Relaxed structures: Ti4CoCu3

Biaxial strain was applied to Ti4CoCu3 in the (001) plane. Positive strain is tensile. The atoms and the rest of the lattice relaxed, so that the only stress is the imposed one.

Ti4CoCu3 (I4mm), relaxed in PBEsol:
{"group": "I4mm", "cell": {"a": 4.286, "c": 11.806}, "sites": [["Co", "2a", 0, 0, 0.6827], ["Cu", "2a", 0, 0, 0.1986], ["Cu", "4b", 0, 0.5, 0.3045], ["Ti", "2a", 0, 0, 0.4302], ["Ti", "2a", 0, 0, 0.9258], ["Ti", "4b", 0, 0.5, 0.0768]]}

Ti4CoCu3 (I4mm), relaxed in HSE06:
{"group": "I4mm", "cell": {"a": 4.284, "c": 12.152}, "sites": [["Co", "2a", 0, 0, 0.6799], ["Cu", "2a", 0, 0, 0.1994], ["Cu", "4b", 0, 0.5, 0.3038], ["Ti", "2a", 0, 0, 0.4313], ["Ti", "2a", 0, 0, 0.928], ["Ti", "4b", 0, 0.5, 0.0769]]}

Ti4CoCu3 (I4mm), -1.6% biaxial strain in the (001) plane, relaxed in r2SCAN:
{"group": "I4mm", "cell": {"a": 4.241, "c": 12.198}, "sites": [["Co", "2a", 0, 0, 0.6828], ["Cu", "2a", 0, 0, 0.1999], ["Cu", "4b", 0, 0.5, 0.303], ["Ti", "2a", 0, 0, 0.4299], ["Ti", "2a", 0, 0, 0.9268], ["Ti", "4b", 0, 0.5, 0.0773]]}

Ti4CoCu3 (I4mm), -1.6% biaxial strain in the (001) plane, relaxed in PBEsol:
{"group": "I4mm", "cell": {"a": 4.218, "c": 12.081}, "sites": [["Co", "2a", 0, 0, 0.6823], ["Cu", "2a", 0, 0, 0.1995], ["Cu", "4b", 0, 0.5, 0.3035], ["Ti", "2a", 0, 0, 0.4305], ["Ti", "2a", 0, 0, 0.927], ["Ti", "4b", 0, 0.5, 0.0769]]}

Ti4CoCu3 (I4mm), -1.6% biaxial strain in the (001) plane, relaxed in HSE06:
{"group": "I4mm", "cell": {"a": 4.215, "c": 12.46}, "sites": [["Co", "2a", 0, 0, 0.6788], ["Cu", "2a", 0, 0, 0.1999], ["Cu", "4b", 0, 0.5, 0.303], ["Ti", "2a", 0, 0, 0.4322], ["Ti", "2a", 0, 0, 0.9297], ["Ti", "4b", 0, 0.5, 0.0767]]}

Ti4CoCu3 (I4mm), -0.8% biaxial strain in the (001) plane, relaxed in r2SCAN:
{"group": "I4mm", "cell": {"a": 4.276, "c": 12.054}, "sites": [["Co", "2a", 0, 0, 0.683], ["Cu", "2a", 0, 0, 0.1996], ["Cu", "4b", 0, 0.5, 0.3035], ["Ti", "2a", 0, 0, 0.4297], ["Ti", "2a", 0, 0, 0.9261], ["Ti", "4b", 0, 0.5, 0.0773]]}

Ti4CoCu3 (I4mm), -0.8% biaxial strain in the (001) plane, relaxed in PBEsol:
{"group": "I4mm", "cell": {"a": 4.252, "c": 11.937}, "sites": [["Co", "2a", 0, 0, 0.6825], ["Cu", "2a", 0, 0, 0.1991], ["Cu", "4b", 0, 0.5, 0.304], ["Ti", "2a", 0, 0, 0.4303], ["Ti", "2a", 0, 0, 0.9264], ["Ti", "4b", 0, 0.5, 0.0769]]}

Ti4CoCu3 (I4mm), -0.8% biaxial strain in the (001) plane, relaxed in HSE06:
{"group": "I4mm", "cell": {"a": 4.249, "c": 12.301}, "sites": [["Co", "2a", 0, 0, 0.6793], ["Cu", "2a", 0, 0, 0.1997], ["Cu", "4b", 0, 0.5, 0.3034], ["Ti", "2a", 0, 0, 0.4317], ["Ti", "2a", 0, 0, 0.9288], ["Ti", "4b", 0, 0.5, 0.0768]]}

Ti4CoCu3 (I4mm), +0.8% biaxial strain in the (001) plane, relaxed in r2SCAN:
{"group": "I4mm", "cell": {"a": 4.345, "c": 11.794}, "sites": [["Co", "2a", 0, 0, 0.6833], ["Cu", "2a", 0, 0, 0.1986], ["Cu", "4b", 0, 0.5, 0.3047], ["Ti", "2a", 0, 0, 0.4295], ["Ti", "2a", 0, 0, 0.9247], ["Ti", "4b", 0, 0.5, 0.0773]]}

Ti4CoCu3 (I4mm), +0.8% biaxial strain in the (001) plane, relaxed in PBEsol:
{"group": "I4mm", "cell": {"a": 4.321, "c": 11.683}, "sites": [["Co", "2a", 0, 0, 0.6829], ["Cu", "2a", 0, 0, 0.1981], ["Cu", "4b", 0, 0.5, 0.3051], ["Ti", "2a", 0, 0, 0.4301], ["Ti", "2a", 0, 0, 0.9251], ["Ti", "4b", 0, 0.5, 0.0768]]}

Ti4CoCu3 (I4mm), +0.8% biaxial strain in the (001) plane, relaxed in HSE06:
{"group": "I4mm", "cell": {"a": 4.317, "c": 12.017}, "sites": [["Co", "2a", 0, 0, 0.6806], ["Cu", "2a", 0, 0, 0.199], ["Cu", "4b", 0, 0.5, 0.3043], ["Ti", "2a", 0, 0, 0.4309], ["Ti", "2a", 0, 0, 0.9272], ["Ti", "4b", 0, 0.5, 0.0769]]}

Ti4CoCu3 (I4mm), +1.6% biaxial strain in the (001) plane, relaxed in r2SCAN:
{"group": "I4mm", "cell": {"a": 4.379, "c": 11.676}, "sites": [["Co", "2a", 0, 0, 0.6833], ["Cu", "2a", 0, 0, 0.198], ["Cu", "4b", 0, 0.5, 0.3054], ["Ti", "2a", 0, 0, 0.4294], ["Ti", "2a", 0, 0, 0.924], ["Ti", "4b", 0, 0.5, 0.0773]]}

Ti4CoCu3 (I4mm), +1.6% biaxial strain in the (001) plane, relaxed in PBEsol:
{"group": "I4mm", "cell": {"a": 4.355, "c": 11.568}, "sites": [["Co", "2a", 0, 0, 0.6831], ["Cu", "2a", 0, 0, 0.1976], ["Cu", "4b", 0, 0.5, 0.3057], ["Ti", "2a", 0, 0, 0.4301], ["Ti", "2a", 0, 0, 0.9245], ["Ti", "4b", 0, 0.5, 0.0767]]}

Ti4CoCu3 (I4mm), +1.6% biaxial strain in the (001) plane, relaxed in HSE06:
{"group": "I4mm", "cell": {"a": 4.352, "c": 11.892}, "sites": [["Co", "2a", 0, 0, 0.6813], ["Cu", "2a", 0, 0, 0.1986], ["Cu", "4b", 0, 0.5, 0.3047], ["Ti", "2a", 0, 0, 0.4306], ["Ti", "2a", 0, 0, 0.9264], ["Ti", "4b", 0, 0.5, 0.0768]]}

Ti4CoCu3 (I4mm), +1.6% biaxial strain in the (001) plane, other dimensions held, relaxed in r2SCAN:
{"group": "I4mm", "cell": {"a": 4.379, "c": 11.92}, "sites": [["Co", "2a", 0, 0, 0.6825], ["Cu", "2a", 0, 0, 0.199], ["Cu", "4b", 0, 0.5, 0.3046], ["Ti", "2a", 0, 0, 0.4295], ["Ti", "2a", 0, 0, 0.9246], ["Ti", "4b", 0, 0.5, 0.0776]]}

Ti4CoCu3 (I4mm), +1.6% biaxial strain in the (001) plane, other dimensions held, relaxed in PBEsol:
{"group": "I4mm", "cell": {"a": 4.355, "c": 11.806}, "sites": [["Co", "2a", 0, 0, 0.6821], ["Cu", "2a", 0, 0, 0.1985], ["Cu", "4b", 0, 0.5, 0.3049], ["Ti", "2a", 0, 0, 0.4302], ["Ti", "2a", 0, 0, 0.9251], ["Ti", "4b", 0, 0.5, 0.0771]]}

Ti4CoCu3 (I4mm), +1.6% biaxial strain in the (001) plane, other dimensions held, relaxed in HSE06:
{"group": "I4mm", "cell": {"a": 4.352, "c": 12.154}, "sites": [["Co", "2a", 0, 0, 0.6794], ["Cu", "2a", 0, 0, 0.1993], ["Cu", "4b", 0, 0.5, 0.3042], ["Ti", "2a", 0, 0, 0.4313], ["Ti", "2a", 0, 0, 0.9275], ["Ti", "4b", 0, 0.5, 0.077]]}
